Relaxed structures: Pt5S2Se3Te5

One point defect at a time was put into Pt5S2Se3Te5: Se vacancy (site 2 of 3); Te vacancy (site 1 of 5); Se-on-Pt antisite (site 2 of 5). The perfect cell has 60 atoms. Its lattice was held, and the atoms relaxed.

Pt5S2Se3Te5 (P3m1), relaxed in r2SCAN+D3(BJ):
{"group": "P3m1", "cell": {"a": 3.873, "c": 25.15}, "sites": [["Pt", "1c", "2/3", "1/3", 0.1932], ["Pt", "1c", "2/3", "1/3", 0.3975], ["Pt", "1c", "2/3", "1/3", 0.6022], ["Pt", "1c", "2/3", "1/3", 0.7961], ["Pt", "1c", "2/3", "1/3", 0.9997], ["S", "1a", 0, 0, 0.1474], ["S", "1a", 0, 0, 0.7503], ["Se", "1a", 0, 0, 0.3467], ["Se", "1a", 0, 0, 0.5516], ["Se", "1a", 0, 0, 0.9491], ["Te", "1b", "1/3", "2/3", 0.0555], ["Te", "1b", "1/3", "2/3", 0.2484], ["Te", "1b", "1/3", "2/3", 0.4532], ["Te", "1b", "1/3", "2/3", 0.6579], ["Te", "1b", "1/3", "2/3", 0.8512]]}

Pt5S2Se3Te5 (P3m1), relaxed in rVV10:
{"group": "P3m1", "cell": {"a": 3.958, "c": 25.653}, "sites": [["Pt", "1c", "2/3", "1/3", 0.0003], ["Pt", "1c", "2/3", "1/3", 0.2039], ["Pt", "1c", "2/3", "1/3", 0.3979], ["Pt", "1c", "2/3", "1/3", 0.6025], ["Pt", "1c", "2/3", "1/3", 0.8066], ["S", "1a", 0, 0, 0.2497], ["S", "1a", 0, 0, 0.8524], ["Se", "1a", 0, 0, 0.0511], ["Se", "1a", 0, 0, 0.4486], ["Se", "1a", 0, 0, 0.6535], ["Te", "1b", "1/3", "2/3", 0.1488], ["Te", "1b", "1/3", "2/3", 0.3421], ["Te", "1b", "1/3", "2/3", 0.5467], ["Te", "1b", "1/3", "2/3", 0.7514], ["Te", "1b", "1/3", "2/3", 0.9444]]}

A neutral Se vacancy (site 2 of 3) in Pt5S2Se3Te5 (P3m1), 60-atom cell, relaxed in r2SCAN+D3(BJ):
{"group": "P3m1", "cell": {"a": 7.747, "c": 25.15}, "sites": [["Pt", "1b", "1/3", "2/3", 0.1932], ["Pt", "1b", "1/3", "2/3", 0.3988], ["Pt", "1b", "1/3", "2/3", 0.6002], ["Pt", "1b", "1/3", "2/3", 0.7955], ["Pt", "1b", "1/3", "2/3", 0.9999], ["Pt", "3d", 0.3335, 0.1667, 0.1933], ["Pt", "3d", 0.3336, 0.1668, 0.9999], ["Pt", "3d", 0.3336, 0.1668, 0.397], ["Pt", "3d", 0.3337, 0.1668, 0.7966], ["Pt", "3d", 0.3432, 0.1716, 0.6028], ["S", "1a", 0, 0, 0.1476], ["S", "1a", 0, 0, 0.7503], ["S", "3d", 0.5001, 0.0002, 0.1476], ["S", "3d", 0.5026, 0.0051, 0.7502], ["Se", "1a", 0, 0, 0.3464], ["Se", "1a", 0, 0, 0.949], ["Se", "3d", 0.0019, 0.501, 0.3472], ["Se", "3d", 0.5002, 0.0004, 0.9494], ["Se", "3d", 0.5023, 0.0046, 0.5513], ["Te", "1c", "2/3", "1/3", 0.0557], ["Te", "1c", "2/3", "1/3", 0.2485], ["Te", "1c", "2/3", "1/3", 0.4527], ["Te", "1c", "2/3", "1/3", 0.6633], ["Te", "1c", "2/3", "1/3", 0.852], ["Te", "3d", 0.1644, 0.3288, 0.6544], ["Te", "3d", 0.1645, 0.329, 0.4539], ["Te", "3d", 0.1666, 0.3332, 0.0556], ["Te", "3d", 0.1666, 0.3333, 0.2484], ["Te", "3d", 0.167, 0.3339, 0.851]]}

A neutral Se vacancy (site 2 of 3) in Pt5S2Se3Te5 (P3m1), 60-atom cell, relaxed in rVV10:
{"group": "P3m1", "cell": {"a": 7.915, "c": 25.653}, "sites": [["Pt", "1b", "1/3", "2/3", 0.1934], ["Pt", "1b", "1/3", "2/3", 0.3988], ["Pt", "1b", "1/3", "2/3", 0.6003], ["Pt", "1b", "1/3", "2/3", 0.7952], ["Pt", "1b", "1/3", "2/3", 0.9999], ["Pt", "3d", 0.3335, 0.1667, 0.3973], ["Pt", "3d", 0.3335, 0.1667, 0.1935], ["Pt", "3d", 0.3337, 0.1668, 0], ["Pt", "3d", 0.3338, 0.1669, 0.7964], ["Pt", "3d", 0.3426, 0.1713, 0.6026], ["S", "1a", 0, 0, 0.1477], ["S", "1a", 0, 0, 0.7498], ["S", "3d", 0.5001, 0.0002, 0.1476], ["S", "3d", 0.5027, 0.0054, 0.7498], ["Se", "1a", 0, 0, 0.3465], ["Se", "1a", 0, 0, 0.9489], ["Se", "3d", 0.0016, 0.5008, 0.3472], ["Se", "3d", 0.5003, 0.0005, 0.9493], ["Se", "3d", 0.5022, 0.0044, 0.551], ["Te", "1c", "2/3", "1/3", 0.0559], ["Te", "1c", "2/3", "1/3", 0.2487], ["Te", "1c", "2/3", "1/3", 0.453], ["Te", "1c", "2/3", "1/3", 0.6631], ["Te", "1c", "2/3", "1/3", 0.852], ["Te", "3d", 0.1642, 0.3285, 0.6545], ["Te", "3d", 0.1648, 0.3296, 0.4542], ["Te", "3d", 0.1666, 0.3333, 0.0558], ["Te", "3d", 0.1666, 0.3333, 0.2486], ["Te", "3d", 0.1669, 0.3337, 0.8507]]}

A neutral Te vacancy (site 1 of 5) in Pt5S2Se3Te5 (P3m1), 60-atom cell, relaxed in r2SCAN+D3(BJ):
{"group": "P3m1", "cell": {"a": 7.747, "c": 25.15}, "sites": [["Pt", "1c", "2/3", "1/3", 0.1915], ["Pt", "1c", "2/3", "1/3", 0.3981], ["Pt", "1c", "2/3", "1/3", 0.6044], ["Pt", "1c", "2/3", "1/3", 0.7973], ["Pt", "1c", "2/3", "1/3", 0.9977], ["Pt", "3d", 0.1665, 0.3331, 0.7976], ["Pt", "3d", 0.1666, 0.3332, 0.1918], ["Pt", "3d", 0.1666, 0.3333, 0.3981], ["Pt", "3d", 0.1668, 0.3336, 0.6043], ["Pt", "3d", 0.1684, 0.3369, 0.9955], ["S", "1b", "1/3", "2/3", 0.146], ["S", "1b", "1/3", "2/3", 0.7515], ["S", "3d", 0.3314, 0.1657, 0.1457], ["S", "3d", 0.3324, 0.1662, 0.7524], ["Se", "1b", "1/3", "2/3", 0.3474], ["Se", "1b", "1/3", "2/3", 0.5537], ["Se", "1b", "1/3", "2/3", 0.9388], ["Se", "3d", 0.3264, 0.1632, 0.9499], ["Se", "3d", 0.3333, 0.1666, 0.3474], ["Se", "3d", 0.3334, 0.1667, 0.5539], ["Te", "1a", 0, 0, 0.2461], ["Te", "1a", 0, 0, 0.4539], ["Te", "1a", 0, 0, 0.6602], ["Te", "1a", 0, 0, 0.8528], ["Te", "3d", 0, 0.5, 0.4538], ["Te", "3d", 0.0001, 0.5001, 0.6601], ["Te", "3d", 0.0034, 0.5017, 0.8534], ["Te", "3d", 0.0053, 0.5026, 0.0516], ["Te", "3d", 0.5004, 0.0008, 0.2463]]}

A neutral Te vacancy (site 1 of 5) in Pt5S2Se3Te5 (P3m1), 60-atom cell, relaxed in rVV10:
{"group": "P3m1", "cell": {"a": 7.915, "c": 25.653}, "sites": [["Pt", "1c", "2/3", "1/3", 0.1925], ["Pt", "1c", "2/3", "1/3", 0.3976], ["Pt", "1c", "2/3", "1/3", 0.6031], ["Pt", "1c", "2/3", "1/3", 0.7972], ["Pt", "1c", "2/3", "1/3", 0.9991], ["Pt", "3d", 0.1665, 0.3329, 0.797], ["Pt", "3d", 0.1665, 0.3331, 0.1924], ["Pt", "3d", 0.1667, 0.3333, 0.3976], ["Pt", "3d", 0.1668, 0.3336, 0.603], ["Pt", "3d", 0.1682, 0.3363, 0.9972], ["S", "1b", "1/3", "2/3", 0.1467], ["S", "1b", "1/3", "2/3", 0.7507], ["S", "3d", 0.3324, 0.1662, 0.7517], ["S", "3d", 0.3328, 0.1664, 0.1463], ["Se", "1b", "1/3", "2/3", 0.3468], ["Se", "1b", "1/3", "2/3", 0.5522], ["Se", "1b", "1/3", "2/3", 0.9437], ["Se", "3d", 0.3259, 0.163, 0.9511], ["Se", "3d", 0.3334, 0.1667, 0.3466], ["Se", "3d", 0.3335, 0.1667, 0.5524], ["Te", "1a", 0, 0, 0.2468], ["Te", "1a", 0, 0, 0.4534], ["Te", "1a", 0, 0, 0.659], ["Te", "1a", 0, 0, 0.8525], ["Te", "3d", 0.0001, 0.5001, 0.4534], ["Te", "3d", 0.0003, 0.5002, 0.6589], ["Te", "3d", 0.0031, 0.5015, 0.8526], ["Te", "3d", 0.0038, 0.5019, 0.0538], ["Te", "3d", 0.5002, 0.0004, 0.2471]]}

A neutral Se-on-Pt antisite (site 2 of 5) in Pt5S2Se3Te5 (P3m1), 60-atom cell, relaxed in r2SCAN+D3(BJ):
{"group": "P3m1", "cell": {"a": 7.747, "c": 25.15}, "sites": [["Pt", "1b", "1/3", "2/3", 0.192], ["Pt", "1b", "1/3", "2/3", 0.6036], ["Pt", "1b", "1/3", "2/3", 0.7969], ["Pt", "1b", "1/3", "2/3", 0.9998], ["Pt", "3d", 0.3325, 0.1663, 0.1915], ["Pt", "3d", 0.3334, 0.1667, 0.9997], ["Pt", "3d", 0.3335, 0.1667, 0.7971], ["Pt", "3d", 0.3349, 0.1675, 0.6043], ["Pt", "3d", 0.3353, 0.1677, 0.396], ["S", "1a", 0, 0, 0.1449], ["S", "1a", 0, 0, 0.7512], ["S", "3d", 0.5004, 0.0008, 0.7514], ["S", "3d", 0.5007, 0.0015, 0.1467], ["Se", "1a", 0, 0, 0.3449], ["Se", "1a", 0, 0, 0.5523], ["Se", "1a", 0, 0, 0.949], ["Se", "1b", "1/3", "2/3", 0.3969], ["Se", "3d", 0.5001, 0.0001, 0.9493], ["Se", "3d", 0.5009, 0.0018, 0.5534], ["Se", "3d", 0.5124, 0.0247, 0.3414], ["Te", "1c", "2/3", "1/3", 0.0555], ["Te", "1c", "2/3", "1/3", 0.2481], ["Te", "1c", "2/3", "1/3", 0.4529], ["Te", "1c", "2/3", "1/3", 0.66], ["Te", "1c", "2/3", "1/3", 0.8523], ["Te", "3d", 0.1598, 0.3195, 0.4557], ["Te", "3d", 0.166, 0.3321, 0.2469], ["Te", "3d", 0.1663, 0.3326, 0.0554], ["Te", "3d", 0.1666, 0.3332, 0.8519], ["Te", "3d", 0.1667, 0.3334, 0.6593]]}

A neutral Se-on-Pt antisite (site 2 of 5) in Pt5S2Se3Te5 (P3m1), 60-atom cell, relaxed in rVV10:
{"group": "P3m1", "cell": {"a": 7.915, "c": 25.653}, "sites": [["Pt", "1a", 0, 0, 0.1922], ["Pt", "1a", 0, 0, 0.6033], ["Pt", "1a", 0, 0, 0.7969], ["Pt", "1a", 0, 0, 0.9997], ["Pt", "3d", 0.0001, 0.5, 0.9995], ["Pt", "3d", 0.0002, 0.5001, 0.797], ["Pt", "3d", 0.0017, 0.5008, 0.604], ["Pt", "3d", 0.0019, 0.5009, 0.3965], ["Pt", "3d", 0.5004, 0.0009, 0.1917], ["S", "1c", "2/3", "1/3", 0.1451], ["S", "1c", "2/3", "1/3", 0.751], ["S", "3d", 0.1671, 0.3341, 0.7512], ["S", "3d", 0.1674, 0.3349, 0.1467], ["Se", "1a", 0, 0, 0.3972], ["Se", "1c", "2/3", "1/3", 0.3452], ["Se", "1c", "2/3", "1/3", 0.5521], ["Se", "1c", "2/3", "1/3", 0.9486], ["Se", "3d", 0.1668, 0.3335, 0.949], ["Se", "3d", 0.1674, 0.3349, 0.5529], ["Se", "3d", 0.1789, 0.3578, 0.3417], ["Te", "1b", "1/3", "2/3", 0.0555], ["Te", "1b", "1/3", "2/3", 0.248], ["Te", "1b", "1/3", "2/3", 0.4535], ["Te", "1b", "1/3", "2/3", 0.6599], ["Te", "1b", "1/3", "2/3", 0.8523], ["Te", "3d", 0.3334, 0.1667, 0.6592], ["Te", "3d", 0.3336, 0.1668, 0.8518], ["Te", "3d", 0.334, 0.167, 0.0553], ["Te", "3d", 0.3346, 0.1673, 0.2471], ["Te", "3d", 0.348, 0.174, 0.4563]]}
